Relaxed structures: LaY3Ag2

In LaY3Ag2, every La atom was replaced by Sc or Lu. Each began in the structure of LaY3Ag2, and the atoms and the lattice relaxed within its symmetry.

LaY3Ag2 (P4/mmm), relaxed in SG4 (VASP):
{"group": "P4/mmm", "cell": {"a": 3.584, "c": 12.374}, "sites": [["Ag", "2g", 0, 0, 0.3536], ["La", "1a", 0, 0, 0], ["Y", "1d", 0.5, 0.5, 0.5], ["Y", "2h", 0.5, 0.5, 0.2108]]}

LaY3Ag2 (P4/mmm), relaxed in AM05 (VASP):
{"group": "P4/mmm", "cell": {"a": 3.587, "c": 12.343}, "sites": [["Ag", "2g", 0, 0, 0.3536], ["La", "1a", 0, 0, 0], ["Y", "1d", 0.5, 0.5, 0.5], ["Y", "2h", 0.5, 0.5, 0.2105]]}

LaY3Ag2 (P4/mmm), relaxed in rSCAN (VASP):
{"group": "P4/mmm", "cell": {"a": 3.625, "c": 12.667}, "sites": [["Ag", "2g", 0, 0, 0.3549], ["La", "1a", 0, 0, 0], ["Y", "1d", 0.5, 0.5, 0.5], ["Y", "2h", 0.5, 0.5, 0.2158]]}

ScY3Ag2 (P4/mmm), relaxed in SG4 (VASP):
{"group": "P4/mmm", "cell": {"a": 3.553, "c": 11.729}, "sites": [["Ag", "2g", 0, 0, 0.3443], ["Sc", "1a", 0, 0, 0], ["Y", "1d", 0.5, 0.5, 0.5], ["Y", "2h", 0.5, 0.5, 0.1903]]}

ScY3Ag2 (P4/mmm), relaxed in AM05 (VASP):
{"group": "P4/mmm", "cell": {"a": 3.552, "c": 11.711}, "sites": [["Ag", "2g", 0, 0, 0.344], ["Sc", "1a", 0, 0, 0], ["Y", "1d", 0.5, 0.5, 0.5], ["Y", "2h", 0.5, 0.5, 0.1898]]}

ScY3Ag2 (P4/mmm), relaxed in rSCAN (VASP):
{"group": "P4/mmm", "cell": {"a": 3.599, "c": 11.822}, "sites": [["Ag", "2g", 0, 0, 0.3435], ["Sc", "1a", 0, 0, 0], ["Y", "1d", 0.5, 0.5, 0.5], ["Y", "2h", 0.5, 0.5, 0.1905]]}

LuY3Ag2 (P4/mmm), relaxed in PBEsol (our DFT code):
{"group": "P4/mmm", "cell": {"a": 3.549, "c": 11.994}, "sites": [["Ag", "2g", 0, 0, 0.3491], ["Lu", "1a", 0, 0, 0], ["Y", "1d", 0.5, 0.5, 0.5], ["Y", "2h", 0.5, 0.5, 0.1978]]}

LuY3Ag2 (P4/mmm), relaxed in SG4 (VASP):
{"group": "P4/mmm", "cell": {"a": 3.556, "c": 12.047}, "sites": [["Ag", "2g", 0, 0, 0.3498], ["Lu", "1a", 0, 0, 0], ["Y", "1d", 0.5, 0.5, 0.5], ["Y", "2h", 0.5, 0.5, 0.1989]]}

LuY3Ag2 (P4/mmm), relaxed in AM05 (VASP):
{"group": "P4/mmm", "cell": {"a": 3.555, "c": 12.021}, "sites": [["Ag", "2g", 0, 0, 0.3495], ["Lu", "1a", 0, 0, 0], ["Y", "1d", 0.5, 0.5, 0.5], ["Y", "2h", 0.5, 0.5, 0.1983]]}

LuY3Ag2 (P4/mmm), relaxed in rSCAN (VASP):
{"group": "P4/mmm", "cell": {"a": 3.597, "c": 12.212}, "sites": [["Ag", "2g", 0, 0, 0.3502], ["Lu", "1a", 0, 0, 0], ["Y", "1d", 0.5, 0.5, 0.5], ["Y", "2h", 0.5, 0.5, 0.2006]]}

ScY3Ag2 (P4/mmm), held on the lattice of LaY3Ag2, relaxed in r2SCAN (our DFT code):
{"group": "P4/mmm", "cell": {"a": 3.625, "c": 12.693}, "sites": [["Ag", "2g", 0, 0, 0.3499], ["Sc", "1a", 0, 0, 0], ["Y", "1d", 0.5, 0.5, 0.5], ["Y", "2h", 0.5, 0.5, 0.199]]}

ScY3Ag2 (P4/mmm), held on the lattice of LaY3Ag2, relaxed in PBEsol (our DFT code):
{"group": "P4/mmm", "cell": {"a": 3.578, "c": 12.332}, "sites": [["Ag", "2g", 0, 0, 0.3478], ["Sc", "1a", 0, 0, 0], ["Y", "1d", 0.5, 0.5, 0.5], ["Y", "2h", 0.5, 0.5, 0.195]]}

ScY3Ag2 (P4/mmm), held on the lattice of LaY3Ag2, relaxed in SG4 (VASP):
{"group": "P4/mmm", "cell": {"a": 3.584, "c": 12.375}, "sites": [["Ag", "2g", 0, 0, 0.3483], ["Sc", "1a", 0, 0, 0], ["Y", "1d", 0.5, 0.5, 0.5], ["Y", "2h", 0.5, 0.5, 0.1958]]}

ScY3Ag2 (P4/mmm), held on the lattice of LaY3Ag2, relaxed in AM05 (VASP):
{"group": "P4/mmm", "cell": {"a": 3.587, "c": 12.343}, "sites": [["Ag", "2g", 0, 0, 0.348], ["Sc", "1a", 0, 0, 0], ["Y", "1d", 0.5, 0.5, 0.5], ["Y", "2h", 0.5, 0.5, 0.1951]]}

ScY3Ag2 (P4/mmm), held on the lattice of LaY3Ag2, relaxed in rSCAN (VASP):
{"group": "P4/mmm", "cell": {"a": 3.625, "c": 12.667}, "sites": [["Ag", "2g", 0, 0, 0.3496], ["Sc", "1a", 0, 0, 0], ["Y", "1d", 0.5, 0.5, 0.5], ["Y", "2h", 0.5, 0.5, 0.1986]]}
